Au2CdI4 (I-42m)

Au2CdI4 was derived from Ag2CdI4 (I-42m) by replacing Ag by Au.

How was it computed?
Our DFT code relaxed the cell in HSE06, with our DFT code's soft PAW datasets, plane waves to 420 eV, Gaussian smearing of 0.02 eV. A copy was also relaxed with r2SCAN (our DFT code) and the hybrid B3LYP+SOC (our DFT code).

Computing times, on virtual CPUs of a shared AMD EPYC server
Method | k-points | One run
HSE06 (our DFT code) | 5×5×5 | 76 s on 6 CPUs
r2SCAN (our DFT code) | 5×5×5 | 76 s on 1 CPU
r2SCAN+rVV10 (our DFT code) | 5×5×5 | 36 s on 1 CPU
B3LYP+SOC (our DFT code) | 3×3×3 | 3.2 min on 6 CPUs
One run is the wall time to compute the 7-atom cell from scratch, at fixed geometry with those k-points, plus any analysis of its bands, orbitals and charges, which differs between methods. Semilocal runs correct the energies, forces and stresses of B3LYP+SOC (our DFT code) for a coarse k-mesh, and a single run's time leaves them out.

A machine-learned potential finds that this structure, once disturbed, distorts and gains at least 79 meV per atom. The formation energy's elemental references include the I2 molecule. B3LYP is a global hybrid with parameters that were fitted to molecules.

Where are the atoms?
data_Au2CdI4
_symmetry_space_group_name_H-M 'I-42m'
_symmetry_Int_Tables_number 121
_cell_length_a 6.511
_cell_length_b 6.511
_cell_length_c 12.58
_cell_angle_alpha 90
_cell_angle_beta 90
_cell_angle_gamma 90
loop_
_atom_site_label
_atom_site_fract_x
_atom_site_fract_y
_atom_site_fract_z
Au1 0 0.5 0.25
Cd1 0 0 0
I1 0.2572 0.2572 0.1223

What does the calculation predict?
Property | HSE06 | r2SCAN | B3LYP+SOC
Band gap (eV) | 1.90 | 1.25 | 1.87
Formation energy (eV/atom) | −0.403 | −0.392 | n/a
Volume per atom (Å³) | 38.09 | 37.02 | 41.48
Harmonic-mean electron mass (m_e) | n/a | 0.190 | n/a
Harmonic-mean hole mass (m_e) | n/a | 0.45 | n/a
Highest TO phonon at Γ (cm⁻¹) | 139 | 141 | 128

In HSE06 the gap is direct. LDA+SOC in our DFT code disagrees on the volume per atom, giving 32.97 Å³. PBEsol in the program VASP disagrees on the band gap, giving 0.76 eV.

What is known of its stability?
At 0 K, HSE06 finds no imaginary vibration at the zone centre, though PBEsol in our DFT code finds a vibration that is very soft or unstable.